Relaxed structures: TiTa2Nb2N5

Hydrostatic pressure was applied to TiTa2Nb2N5. The atoms and the lattice relaxed at each pressure.

TiTa2Nb2N5 (R3m), unstable to distortion according to a learned potential, relaxed in PBE:
{"group": "R3m", "cell": {"a": 3.097, "c": 38.163}, "sites": [["N", "3a", 0, 0, 0.0014], ["N", "3a", 0, 0, 0.1975], ["N", "3a", 0, 0, 0.4005], ["N", "3a", 0, 0, 0.5993], ["N", "3a", 0, 0, 0.8013], ["Nb", "3a", 0, 0, 0.2998], ["Nb", "3a", 0, 0, 0.898], ["Ta", "3a", 0, 0, 0.1012], ["Ta", "3a", 0, 0, 0.7003], ["Ti", "3a", 0, 0, 0.5006]]}

TiTa2Nb2N5 (R3m), at 4 GPa, relaxed in PBE:
{"group": "R3m", "cell": {"a": 3.084, "c": 38.013}, "sites": [["N", "3a", 0, 0, 0.0013], ["N", "3a", 0, 0, 0.1974], ["N", "3a", 0, 0, 0.4006], ["N", "3a", 0, 0, 0.5993], ["N", "3a", 0, 0, 0.8015], ["Nb", "3a", 0, 0, 0.2998], ["Nb", "3a", 0, 0, 0.898], ["Ta", "3a", 0, 0, 0.1013], ["Ta", "3a", 0, 0, 0.7002], ["Ti", "3a", 0, 0, 0.5006]]}

TiTa2Nb2N5 (R3m), at 8 GPa, relaxed in PBE:
{"group": "R3m", "cell": {"a": 3.071, "c": 37.862}, "sites": [["N", "3a", 0, 0, 0.1984], ["N", "3a", 0, 0, 0.4007], ["N", "3a", 0, 0, 0.5994], ["N", "3a", 0, 0, 0.8026], ["N", "3a", 0, 0, 0.9988], ["Nb", "3a", 0, 0, 0.102], ["Nb", "3a", 0, 0, 0.7002], ["Ta", "3a", 0, 0, 0.2998], ["Ta", "3a", 0, 0, 0.8986], ["Ti", "3a", 0, 0, 0.4995]]}

TiTa2Nb2N5 (R3m), at 12 GPa, relaxed in PBE:
{"group": "R3m", "cell": {"a": 3.059, "c": 37.724}, "sites": [["N", "3a", 0, 0, 0.0011], ["N", "3a", 0, 0, 0.1974], ["N", "3a", 0, 0, 0.4007], ["N", "3a", 0, 0, 0.5992], ["N", "3a", 0, 0, 0.8017], ["Nb", "3a", 0, 0, 0.2997], ["Nb", "3a", 0, 0, 0.898], ["Ta", "3a", 0, 0, 0.1015], ["Ta", "3a", 0, 0, 0.7002], ["Ti", "3a", 0, 0, 0.5005]]}
